Crystal record: TiCrN2 (P-6m2)

TiCrN2 was built from TiMoN2 (P-6m2; itself made from NbN by substitution) by replacing Mo by Cr.

GPAW relaxed the cell in PBEsol, with GPAW's PBE PAW data sets, plane waves to 850 eV, Gaussian smearing of 0.1 eV. That geometry also served for TPSS (VASP) and PBE (VASP). A copy was also relaxed with the machine-learned potential PET-OMat-S.

Computing times, on virtual CPUs of a shared server
Method | k-points | One run
PBEsol (GPAW) | 16×16×8 | 2.5 min on 4 CPUs
PBE (VASP) | 16×16×8 | not given
TPSS (VASP) | 16×16×8 | not given
PET-OMat-S | n/a | under 1 s on 1 CPU
One run is the wall time to compute the 4-atom cell from scratch, at fixed geometry with those k-points, plus any analysis of its bands, orbitals and charges, which differs between methods.

The density of states is a broadened average over interpolated bands, and can be 20% or more from the value at the Fermi level itself. The Fermi velocity is from interpolated bands, which at times puts it 10 to 20% too low. The spins were started parallel, and another order may lie lower.

data_TiCrN2
_symmetry_space_group_name_H-M 'P-6m2'
_symmetry_Int_Tables_number 187
_cell_length_a 2.804
_cell_length_b 2.804
_cell_length_c 5.077
_cell_angle_alpha 90
_cell_angle_beta 90
_cell_angle_gamma 120
loop_
_atom_site_label
_atom_site_fract_x
_atom_site_fract_y
_atom_site_fract_z
N1 0 0 0.2616
Ti1 0.6667 0.3333 0
Cr1 0.3333 0.6667 0.5

Formation energy (eV/atom): PET-OMat-S gives −0.974
Spin moment per atom (μB): PBEsol gives 0.23, TPSS gives 0.32, PBE gives 0.28
Volume per atom (Å³): PBEsol gives 8.64, PET-OMat-S gives 8.92
Bulk modulus (GPa): PET-OMat-S gives 244
Density of states at E_F (states/eV per atom): PBEsol gives 0.94, TPSS gives 0.78, PBE gives 0.90
Mean Fermi velocity (10⁵ m/s): PBEsol gives 1.8, TPSS gives 1.8, PBE gives 1.7

It has no band gap in PBEsol, and the states at the Fermi level are mainly Cr d and Ti d.

At 0 K, PET-OMat-S finds no imaginary vibration in a supercell of 32 atoms.